Relaxed structures: BiSbSe2Te

In BiSbSe2Te at 3 GPa, every Sb atom was replaced by Ga or As. Each began in the structure of BiSbSe2Te, and the atoms and the lattice relaxed at 3 GPa within its symmetry.

BiSbSe2Te (P21/m), at 3 GPa, relaxed in vdW-DF2 (VASP):
{"group": "P2_1/m", "cell": {"a": 7.454, "b": 4.308, "c": 10.102, "beta": 104.05}, "sites": [["Bi", "2e", 0.1493, 0.75, 0.2077], ["Sb", "2e", 0.3356, 0.75, 0.7671], ["Se", "2e", 0.0333, 0.25, 0.3742], ["Se", "2e", 0.4499, 0.25, 0.6204], ["Te", "2e", 0.2549, 0.25, 0.9967]]}

BiSbSe2Te (P21/m), at 3 GPa, relaxed in optB88-vdW (CP2K):
{"group": "P2_1/m", "cell": {"a": 7.284, "b": 4.213, "c": 9.831, "beta": 104.14}, "sites": [["Bi", "2e", 0.1509, 0.75, 0.21], ["Sb", "2e", 0.3361, 0.75, 0.7676], ["Se", "2e", 0.0364, 0.25, 0.3798], ["Se", "2e", 0.4486, 0.25, 0.615], ["Te", "2e", 0.2575, 0.25, 0.996]]}

BiGaSe2Te (P21/m), at 3 GPa, relaxed in r2SCAN+D3(BJ) (our DFT code):
{"group": "P2_1/m", "cell": {"a": 6.745, "b": 3.87, "c": 9.944, "beta": 97.14}, "sites": [["Bi", "2e", 0.1661, 0.75, 0.1876], ["Ga", "2e", 0.2934, 0.75, 0.7369], ["Se", "2e", 0.0521, 0.25, 0.3671], ["Se", "2e", 0.4512, 0.25, 0.6332], ["Te", "2e", 0.2679, 0.25, 0.949]]}

BiGaSe2Te (P21/m), at 3 GPa, relaxed in rVV10 (our DFT code):
{"group": "P2_1/m", "cell": {"a": 6.932, "b": 3.977, "c": 9.856, "beta": 98.01}, "sites": [["Bi", "2e", 0.1595, 0.75, 0.1887], ["Ga", "2e", 0.2948, 0.75, 0.7304], ["Se", "2e", 0.0522, 0.25, 0.375], ["Se", "2e", 0.4537, 0.25, 0.628], ["Te", "2e", 0.2719, 0.25, 0.9537]]}

BiGaSe2Te (P21/m), at 3 GPa, relaxed in HSE06+D3(BJ) (our DFT code):
{"group": "P2_1/m", "cell": {"a": 6.632, "b": 3.839, "c": 9.699, "beta": 97.15}, "sites": [["Bi", "2e", 0.1659, 0.75, 0.1893], ["Ga", "2e", 0.2957, 0.75, 0.7364], ["Se", "2e", 0.0535, 0.25, 0.372], ["Se", "2e", 0.4534, 0.25, 0.6289], ["Te", "2e", 0.2722, 0.25, 0.9501]]}

BiAsSe2Te (P21/m), at 3 GPa, relaxed in r2SCAN+D3(BJ) (our DFT code):
{"group": "P2_1/m", "cell": {"a": 6.947, "b": 3.995, "c": 9.674, "beta": 103.33}, "sites": [["As", "2e", 0.3257, 0.75, 0.758], ["Bi", "2e", 0.1469, 0.75, 0.194], ["Se", "2e", 0.0183, 0.25, 0.3695], ["Se", "2e", 0.4369, 0.25, 0.6234], ["Te", "2e", 0.2714, 0.25, 0.9864]]}

BiAsSe2Te (P21/m), at 3 GPa, relaxed in rVV10 (our DFT code):
{"group": "P2_1/m", "cell": {"a": 7.077, "b": 4.093, "c": 9.692, "beta": 103.52}, "sites": [["As", "2e", 0.3259, 0.75, 0.7547], ["Bi", "2e", 0.1481, 0.75, 0.1974], ["Se", "2e", 0.0232, 0.25, 0.3751], ["Se", "2e", 0.4383, 0.25, 0.617], ["Te", "2e", 0.2726, 0.25, 0.9869]]}

BiAsSe2Te (P21/m), at 3 GPa, relaxed in vdW-DF-cx (VASP):
{"group": "P2_1/m", "cell": {"a": 6.948, "b": 3.998, "c": 9.483, "beta": 103.99}, "sites": [["As", "2e", 0.3304, 0.75, 0.7622], ["Bi", "2e", 0.151, 0.75, 0.201], ["Se", "2e", 0.0245, 0.25, 0.3777], ["Se", "2e", 0.4365, 0.25, 0.6161], ["Te", "2e", 0.2753, 0.25, 0.9862]]}

BiAsSe2Te (P21/m), at 3 GPa, relaxed in vdW-DF2 (VASP):
{"group": "P2_1/m", "cell": {"a": 7.239, "b": 4.199, "c": 10.048, "beta": 102.99}, "sites": [["As", "2e", 0.3227, 0.75, 0.7485], ["Bi", "2e", 0.1443, 0.75, 0.1929], ["Se", "2e", 0.0202, 0.25, 0.3706], ["Se", "2e", 0.4406, 0.25, 0.6199], ["Te", "2e", 0.268, 0.25, 0.989]]}

BiAsSe2Te (P21/m), at 3 GPa, relaxed in r2SCAN+rVV10 (VASP):
{"group": "P2_1/m", "cell": {"a": 6.959, "b": 4.004, "c": 9.683, "beta": 103.35}, "sites": [["As", "2e", 0.3258, 0.75, 0.7586], ["Bi", "2e", 0.1475, 0.75, 0.1946], ["Se", "2e", 0.0188, 0.25, 0.3698], ["Se", "2e", 0.437, 0.25, 0.6233], ["Te", "2e", 0.2715, 0.25, 0.9865]]}

BiAsSe2Te (P21/m), at 3 GPa, relaxed in HSE06+D3(BJ) (our DFT code):
{"group": "P2_1/m", "cell": {"a": 6.849, "b": 3.931, "c": 9.454, "beta": 103.73}, "sites": [["As", "2e", 0.3275, 0.75, 0.7571], ["Bi", "2e", 0.1462, 0.75, 0.1951], ["Se", "2e", 0.0214, 0.25, 0.3743], ["Se", "2e", 0.4362, 0.25, 0.6188], ["Te", "2e", 0.2764, 0.25, 0.9863]]}

BiAsSe2Te (P21/m), at 3 GPa, relaxed in optB88-vdW (CP2K):
{"group": "P2_1/m", "cell": {"a": 7.077, "b": 4.094, "c": 9.708, "beta": 103.42}, "sites": [["As", "2e", 0.3259, 0.75, 0.7544], ["Bi", "2e", 0.147, 0.75, 0.1971], ["Se", "2e", 0.0231, 0.25, 0.3755], ["Se", "2e", 0.4381, 0.25, 0.617], ["Te", "2e", 0.2725, 0.25, 0.9864]]}
